Relaxed structures: HfCoGe2

Films of HfCoGe2 were cut with (100) or (101) faces. Each has the bulk's composition, and bare surfaces. Indices refer to the conventional cell of the ordered crystal (P4/nmm). The in-plane lattice was held at the bulk's, and all atoms relaxed.

HfCoGe2 (P4/nmm), relaxed in r2SCAN+rVV10:
{"group": "P4/nmm", "origin": 2, "cell": {"a": 3.762, "c": 8.731}, "sites": [["Co", "2a", 0.25, 0.75, 0], ["Ge", "2b", 0.25, 0.75, 0.5], ["Ge", "2c", 0.25, 0.25, 0.1592], ["Hf", "2c", 0.25, 0.25, 0.7481]]}

The (100) surface of HfCoGe2 (P4/nmm), 11.3 Å film, relaxed in r2SCAN:
24
Lattice="3.773 0 0 0 8.7716 0 0 0 22.4143" pbc="T T F"
Ge 0 1.001 6.233
Ge 1.886 4.509 6.438
Hf 0 6.768 6.585
Co 1.886 8.643 6.652
Hf 1.886 2.129 8.189
Ge 0 4.366 8.194
Co 0 8.726 8.43
Ge 1.886 7.301 8.506
Ge 0 1.426 10.22
Co 1.886 0.029 10.294
Ge 1.886 4.362 10.254
Hf 0 6.553 10.338
Hf 1.886 2.218 12.077
Co 0 8.742 12.12
Ge 0 4.409 12.16
Ge 1.886 7.346 12.194
Ge 0 1.471 13.909
Co 1.886 0.045 13.984
Ge 1.886 4.406 14.22
Hf 0 6.642 14.225
Co 0 0.129 15.762
Hf 1.886 2.003 15.83
Ge 0 4.263 15.977
Ge 1.886 7.771 16.181

The (100) surface of HfCoGe2 (P4/nmm), 11.3 Å film, relaxed in PBEsol:
24
Lattice="3.7678 0 0 0 8.6304 0 0 0 22.4143" pbc="T T F"
Ge 0 1.064 6.274
Ge 1.884 4.446 6.453
Hf 0 6.686 6.567
Co 1.884 8.524 6.668
Hf 1.884 2.095 8.22
Ge 0 4.313 8.225
Co 0 8.574 8.436
Ge 1.884 7.136 8.497
Ge 0 1.436 10.217
Ge 1.884 4.293 10.248
Co 1.884 0.021 10.294
Hf 0 6.47 10.342
Hf 1.884 2.161 12.072
Co 0 8.609 12.12
Ge 0 4.337 12.167
Ge 1.884 7.195 12.197
Ge 0 1.495 13.917
Co 1.884 0.056 13.978
Ge 1.884 4.318 14.189
Hf 0 6.535 14.195
Co 0 0.106 15.747
Hf 1.884 1.944 15.847
Ge 0 4.185 15.962
Ge 1.884 7.567 16.14

The (100) surface of HfCoGe2 (P4/nmm), 11.3 Å film, relaxed in r2SCAN+rVV10:
24
Lattice="3.7623 0 0 0 8.7328 0 0 0 22.4143" pbc="T T F"
Ge 0 1.017 6.249
Ge 1.881 4.486 6.448
Hf 0 6.742 6.586
Co 1.881 8.609 6.662
Hf 1.881 2.122 8.204
Ge 0 4.352 8.208
Co 0 8.688 8.437
Ge 1.881 7.26 8.508
Ge 0 1.426 10.223
Co 1.881 0.026 10.295
Ge 1.881 4.342 10.255
Hf 0 6.528 10.339
Hf 1.881 2.205 12.076
Co 0 8.706 12.119
Ge 0 4.39 12.159
Ge 1.881 7.307 12.192
Ge 0 1.472 13.907
Co 1.881 0.045 13.978
Ge 1.881 4.38 14.206
Hf 0 6.61 14.21
Co 0 0.124 15.752
Hf 1.881 1.99 15.828
Ge 0 4.246 15.967
Ge 1.881 7.716 16.165

The (101) surface of HfCoGe2 (P4/nmm), 10.4 Å film, relaxed in r2SCAN:
24
Lattice="9.5486 0 0 0 3.773 0 0 0 22.7515" pbc="T T F"
Ge 7.97 0 6.426
Ge 3.894 0 6.891
Co 8.841 1.886 7.228
Hf 1.154 0 7.849
Hf 6.175 1.886 7.901
Ge 3.334 1.886 8.555
Co 8.015 0 8.85
Ge 9.322 1.886 9.434
Ge 5.949 0 9.928
Ge 2.453 0 10.494
Co 7.232 1.886 10.527
Hf 4.466 1.886 11.337
Hf 9.294 0 11.414
Co 6.529 0 12.224
Ge 1.759 1.886 12.257
Ge 7.812 1.886 12.824
Ge 4.439 0 13.318
Co 5.745 1.886 13.902
Ge 0.878 0 14.197
Hf 7.586 0 14.85
Hf 3.058 1.886 14.903
Co 4.919 0 15.523
Ge 0.318 1.886 15.861
Ge 5.79 1.886 16.325

The (101) surface of HfCoGe2 (P4/nmm), 10.4 Å film, relaxed in PBEsol:
24
Lattice="9.417 0 0 0 3.7678 0 0 0 22.7515" pbc="T T F"
Ge 7.853 0 6.441
Ge 3.905 0 6.925
Co 8.749 1.884 7.249
Hf 1.157 0 7.844
Hf 6.125 1.884 7.905
Ge 3.296 1.884 8.59
Co 7.939 0 8.864
Ge 9.257 1.884 9.456
Ge 5.85 0 9.91
Ge 2.431 0 10.485
Co 7.141 1.884 10.53
Hf 4.43 1.884 11.342
Hf 9.141 0 11.409
Co 6.43 0 12.222
Ge 1.723 1.884 12.267
Ge 7.721 1.884 12.841
Ge 4.314 0 13.296
Co 5.632 1.884 13.888
Ge 0.858 0 14.161
Hf 7.446 0 14.847
Hf 2.997 1.884 14.908
Co 4.822 0 15.503
Ge 0.249 1.884 15.827
Ge 5.718 1.884 16.311

The (101) surface of HfCoGe2 (P4/nmm), 10.4 Å film, relaxed in r2SCAN+rVV10:
24
Lattice="9.5087 0 0 0 3.7623 0 0 0 22.7515" pbc="T T F"
Ge 7.933 0 6.435
Ge 3.886 0 6.903
Co 8.809 1.881 7.238
Hf 1.152 0 7.852
Hf 6.151 1.881 7.906
Ge 3.321 1.881 8.572
Co 7.986 0 8.856
Ge 9.294 1.881 9.441
Ge 5.92 0 9.928
Ge 2.444 0 10.495
Co 7.204 1.881 10.529
Hf 4.451 1.881 11.338
Hf 9.252 0 11.413
Co 6.5 0 12.222
Ge 1.75 1.881 12.257
Ge 7.783 1.881 12.823
Ge 4.409 0 13.311
Co 5.717 1.881 13.896
Ge 0.873 0 14.18
Hf 7.553 0 14.845
Hf 3.042 1.881 14.9
Co 4.894 0 15.514
Ge 0.309 1.881 15.849
Ge 5.77 1.881 16.317
